Relaxed structures: HfZr2Se3Te3

One point defect at a time was put into HfZr2Se3Te3: Zr vacancy (next to 3 Se and 3 Te); Te vacancy (site 2 of 3). The perfect cell has 36 atoms. Its lattice was held, and the atoms relaxed.

A neutral Zr vacancy (next to 3 Se and 3 Te) in HfZr2Se3Te3 (P3m1), 36-atom cell, relaxed in r2SCAN+D3(BJ):
{"group": "P3m1", "cell": {"a": 7.712, "c": 19.566}, "sites": [["Hf", "1a", 0, 0, 0.0016], ["Hf", "3d", 0.0005, 0.5002, 0.0029], ["Se", "1b", "1/3", "2/3", 0.0803], ["Se", "1c", "2/3", "1/3", 0.5779], ["Se", "1c", "2/3", "1/3", 0.9276], ["Se", "3d", 0.1579, 0.3158, 0.5867], ["Se", "3d", 0.1672, 0.3343, 0.9248], ["Se", "3d", 0.3318, 0.1659, 0.0797], ["Te", "1b", "1/3", "2/3", 0.4279], ["Te", "1b", "1/3", "2/3", 0.7507], ["Te", "1c", "2/3", "1/3", 0.2403], ["Te", "3d", 0.1669, 0.3338, 0.2399], ["Te", "3d", 0.3322, 0.1661, 0.4268], ["Te", "3d", 0.3999, 0.2, 0.7571], ["Zr", "1a", 0, 0, 0.3331], ["Zr", "3d", 0.0005, 0.5002, 0.3339], ["Zr", "3d", 0.0113, 0.5057, 0.6477]]}

A neutral Zr vacancy (next to 3 Se and 3 Te) in HfZr2Se3Te3 (P3m1), 36-atom cell, relaxed in rVV10:
{"group": "P3m1", "cell": {"a": 7.779, "c": 19.613}, "sites": [["Hf", "1a", 0, 0, 0.0007], ["Hf", "3d", 0.0005, 0.5002, 0.0023], ["Se", "1b", "1/3", "2/3", 0.0815], ["Se", "1c", "2/3", "1/3", 0.5774], ["Se", "1c", "2/3", "1/3", 0.9258], ["Se", "3d", 0.1578, 0.3156, 0.5861], ["Se", "3d", 0.1672, 0.3345, 0.9225], ["Se", "3d", 0.3315, 0.1658, 0.0808], ["Te", "1b", "1/3", "2/3", 0.4295], ["Te", "1b", "1/3", "2/3", 0.7534], ["Te", "1c", "2/3", "1/3", 0.2386], ["Te", "3d", 0.1669, 0.3339, 0.2382], ["Te", "3d", 0.3321, 0.166, 0.4281], ["Te", "3d", 0.3919, 0.1959, 0.7585], ["Zr", "1a", 0, 0, 0.3329], ["Zr", "3d", 0.0006, 0.5003, 0.3337], ["Zr", "3d", 0.0106, 0.5053, 0.6489]]}

A neutral Te vacancy (site 2 of 3) in HfZr2Se3Te3 (P3m1), 36-atom cell, relaxed in r2SCAN+D3(BJ):
{"group": "P3m1", "cell": {"a": 7.712, "c": 19.566}, "sites": [["Hf", "1a", 0, 0, 0.9997], ["Hf", "3d", 0, 0.5, 0.9996], ["Se", "1b", "1/3", "2/3", 0.0771], ["Se", "1c", "2/3", "1/3", 0.5857], ["Se", "1c", "2/3", "1/3", 0.9224], ["Se", "3d", 0.1666, 0.3333, 0.9224], ["Se", "3d", 0.1669, 0.3338, 0.5855], ["Se", "3d", 0.3334, 0.1667, 0.0772], ["Te", "1b", "1/3", "2/3", 0.7573], ["Te", "1c", "2/3", "1/3", 0.2397], ["Te", "3d", 0.1672, 0.3344, 0.239], ["Te", "3d", 0.3331, 0.1666, 0.7571], ["Te", "3d", 0.3368, 0.1684, 0.4253], ["Zr", "1a", 0, 0, 0.3316], ["Zr", "1a", 0, 0, 0.6616], ["Zr", "3d", 0.0001, 0.5001, 0.6619], ["Zr", "3d", 0.0011, 0.5006, 0.3312]]}

A neutral Te vacancy (site 2 of 3) in HfZr2Se3Te3 (P3m1), 36-atom cell, relaxed in rVV10:
{"group": "P3m1", "cell": {"a": 7.779, "c": 19.613}, "sites": [["Hf", "1c", "2/3", "1/3", 0.9996], ["Hf", "3d", 0.1666, 0.3333, 0.9995], ["Se", "1a", 0, 0, 0.0787], ["Se", "1b", "1/3", "2/3", 0.5844], ["Se", "1b", "1/3", "2/3", 0.9206], ["Se", "3d", 0.0001, 0.5001, 0.0789], ["Se", "3d", 0.3328, 0.1664, 0.5841], ["Se", "3d", 0.3335, 0.1668, 0.9207], ["Te", "1a", 0, 0, 0.7591], ["Te", "1b", "1/3", "2/3", 0.2383], ["Te", "3d", 0.0036, 0.5018, 0.4269], ["Te", "3d", 0.332, 0.166, 0.2376], ["Te", "3d", 0.5001, 0.0003, 0.7589], ["Zr", "1c", "2/3", "1/3", 0.3321], ["Zr", "1c", "2/3", "1/3", 0.6615], ["Zr", "3d", 0.1666, 0.3332, 0.6619], ["Zr", "3d", 0.1669, 0.3339, 0.331]]}
